Tetragonal Cu6RuPdN2 from first principles

Cu6RuPdN2 was modelled from Mn6RuPdN2 (P4/mmm; itself made from Mn3IrN by substitution) by replacing Mn by Cu.

How was it computed?
The geometry is from PBE (VASP, 520 eV cutoff) under symmetry constraints. Single-point runs followed with r2SCAN (Quantum ESPRESSO) and all-electron LDA (FLEUR). Values from the machine-learned potential SevenNet-l3i5 follow a separate relaxation.

Computing times, on virtual CPUs of a shared server
Method | k-points | One run
PBE (VASP) | 8×8×4 | not given
LDA (FLEUR) | 8×8×4 | 11 min on 8 CPUs
r2SCAN (Quantum ESPRESSO) | 8×8×4 | not given
SevenNet-l3i5 | n/a | under 1 s on 1 CPU
One run is the wall time to compute the 10-atom cell from scratch, at fixed geometry with those k-points, plus any analysis of its bands, orbitals and charges, which differs between methods.

The density of states is a broadened average over interpolated bands, and can be 20% or more from the value at the Fermi level itself. The spins were started parallel, and another order may lie lower.

Where are the atoms?
{"space_group": "P4/mmm (No. 123)", "abc_angstrom": [3.888, 3.888, 7.761], "angles": [90, 90, 90], "sites": [["N", "2h", 0.5, 0.5, 0.2502], ["Cu", "1c", 0.5, 0.5, 0], ["Cu", "4i", 0, 0.5, 0.2502], ["Cu", "1d", 0.5, 0.5, 0.5], ["Ru", "1b", 0, 0, 0.5], ["Pd", "1a", 0, 0, 0]]}

What does the calculation predict?
Property | Method and value
Formation energy (eV/atom) | PBE gives 0.368, SevenNet-l3i5 gives 0.330
Spin moment per atom (μB) | PBE gives 0.18, r2SCAN gives 0.20, LDA gives 0.15
Volume per atom (Å³) | PBE gives 11.73, SevenNet-l3i5 gives 11.60
Bulk modulus (GPa) | SevenNet-l3i5 gives 192
Density of states at E_F (states/eV per atom) | PBE gives 0.49, r2SCAN gives 0.39, LDA gives 0.57

It has no band gap in PBE, and the states at the Fermi level are mainly Ru d and Cu d.

What is known of its stability?
At 0 K, SevenNet-l3i5 finds no imaginary vibration in a supercell of 40 atoms. In PBE it is unstable against its elements.